Computed properties of Fe3Ir4Cu (P4/mmm)

Fe3Ir4Cu was derived from Fe3Rh4Cu (P4/mmm) by replacing Rh by Ir.

We optimised the atoms and lattice with plane-wave PBEsol in VASP, keeping the symmetry. For comparison we relaxed it with the machine-learned potential PET-OMat-S.

Computing times, on virtual CPUs of a shared Intel Xeon server
Method | k-points | One run
PBEsol (VASP) | 8×8×6 | not given
TASK (VASP) | 8×8×6 | not given
PET-OMat-S | n/a | under 1 s on 1 CPU
PBEsol+DMFT (w2dynamics) | 12×12×6 | 11 min on 16 CPUs
One run is the wall time to compute the 8-atom cell from scratch, at fixed geometry with those k-points, plus any analysis of its bands, orbitals and charges, which differs between methods. DMFT's k-points and times are for primitive cells, which can have fewer atoms, and one run covers its bands and all the iterations of its loop.

The cell's proportions changed by 34% as it relaxed. The anisotropy is the energy with the spins across an axis, as a mean over such directions, less that with them along it. Here that axis is the crystal's main axis of symmetry. It is the spin-orbit part alone, with no dipolar or shape energy, for a perfectly ordered crystal at 0 K, from the magnetic force theorem on a finer k-mesh than the one listed (in the first method, 17×17×9). In tests on 17 metals, PBEsol gave the measured sign for 16, but came within a factor of two for only 10. Bulk Fe3Ir4Cu was computed with parallel spins. At its relaxed geometry under PBEsol, the lower of two antiparallel starts ends about 55 meV per magnetic atom lower, so the moment, gap and stability given are not the ground state's.

Method | Formation energy (eV/atom) | Spin moment per atom (μB) | Volume per atom (Å³) | Magnetocrystalline anisotropy (positive for an easy axis), in meV/atom
PBEsol | 0.018 | 0.68 | 12.54 | −0.132
PET-OMat-S | 0.004 | n/a | 13.02 | n/a

It has no band gap in PBEsol, and the states at the Fermi level are mainly Fe d and Ir d. With levels on about a quarter more k-points along each axis than its usual fine mesh, PBEsol gives a magnetocrystalline anisotropy (positive for an easy axis) of −0.151 meV/atom. TASK in the program VASP disagrees on the spin moment per atom, giving 1.50 μB. LDA in the program GPAW has no result, as it didn't converge within the allowed steps. r2SCAN in the program VASP has no result, as it relaxes the crystal to another structure. Dynamical mean-field theory (PBEsol+DMFT in w2dynamics; U = 9.4 eV and J = 0.98 eV on Cu d; U = 6.6 eV and J = 0.82 eV on Fe d) describes the paramagnet at 600 K. Such results depend on U and J. The paramagnet is a metal whose carriers scatter off the localised d electrons of Fe, so no mass enhancement is given. It has unscreened d moments of up to 2.2 μB.

At 0 K, PET-OMat-S finds no imaginary vibration in a supercell of 32 atoms.

The crystal is tetragonal (P4/mmm). Its primitive cell in POSCAR format:
Fe3Ir4Cu
1.0
3.7561 0 0
0 3.7561 0
0 0 7.1112
Fe Cu Ir
3 1 4
Direct
0 0 0
0 0 0.5
0.5 0.5 0
0.5 0.5 0.5
0 0.5 0.2422
0 0.5 0.7578
0.5 0 0.2422
0.5 0 0.7578